Computed properties of Mo2W2S4Se3Te (Pm)

This crystal was modelled from Mo4S4Se3Te (Pm; itself made from MoSe2 by substitution) by making a 1 + 1 superlattice of Mo and W (001) planes (on the ordered crystal's own axes).

We optimised the atoms and lattice with plane-wave r2SCAN+D3(BJ) in VASP, keeping the symmetry. We then ran G0W0@PBEsol (VASP) on the result.

Computing times, on virtual CPUs of a shared Intel Xeon server
Method | k-points | One run
r2SCAN+D3(BJ) (VASP) | 8×5×2 | not given
r2SCAN+D3(BJ) (GPAW) | 8×5×2 | 3.5 min on 8 CPUs
rSCAN (VASP) | 8×5×2 | not given
HSE06@PBE (GPAW) | 4×3×1 | 2.5 min on 2 CPUs
G0W0@PBEsol (VASP) | 4×2×1 | not given
One run is the wall time to compute the 12-atom cell from scratch, at fixed geometry with those k-points, plus any analysis of its bands, orbitals and charges, which differs between methods.

The G0W0@PBEsol k-mesh misses a band edge, which was reached by a step of 0.09 eV along the r2SCAN+D3(BJ) bands. Spin-orbit coupling is left out of the properties listed below, though the crystal holds Te and W. The formation energy's elemental references include the S8 molecule.

data_Mo2W2S4Se3Te
_symmetry_space_group_name_H-M 'Pm'
_symmetry_Int_Tables_number 6
_cell_length_a 5.63
_cell_length_b 3.258
_cell_length_c 12.941
_cell_angle_alpha 90
_cell_angle_beta 90.4
_cell_angle_gamma 90
loop_
_atom_site_label
_atom_site_fract_x
_atom_site_fract_y
_atom_site_fract_z
S1 0.6727 0.5 0.1316
S2 0.6745 0.5 0.3693
S3 0.17 0 0.1345
S4 0.3259 0.5 0.6263
Se1 0.8232 0 0.611
Se2 0.8294 0 0.8703
Se3 0.1759 0 0.3821
W1 0.8366 0 0.2512
Mo1 0.6603 0.5 0.7414
W2 0.3429 0.5 0.2509
Mo2 0.1599 0 0.7408
Te1 0.3289 0.5 0.8906

At 0 K, the machine-learned potential PET-OMAD-S+D3(BJ) finds no imaginary vibration in a supercell of 24 atoms.

Band gap (eV): r2SCAN+D3(BJ) gives 0.91, G0W0@PBEsol gives 1.15
Formation energy (eV/atom): r2SCAN+D3(BJ) gives −0.781
Volume per atom (Å³): r2SCAN+D3(BJ) gives 19.78
Harmonic-mean hole mass (m_e): r2SCAN+D3(BJ) gives 0.85

In r2SCAN+D3(BJ) the gap is indirect; the valence edge is mainly W d and Mo d; the conduction edge is mainly W d. The tight-binding model GFN1-xTB disagrees on the harmonic-mean hole mass, giving 1.30 m_e. The machine-learned potential PET-OMAD-S+D3(BJ) disagrees on the volume per atom, giving 18.12 Å³.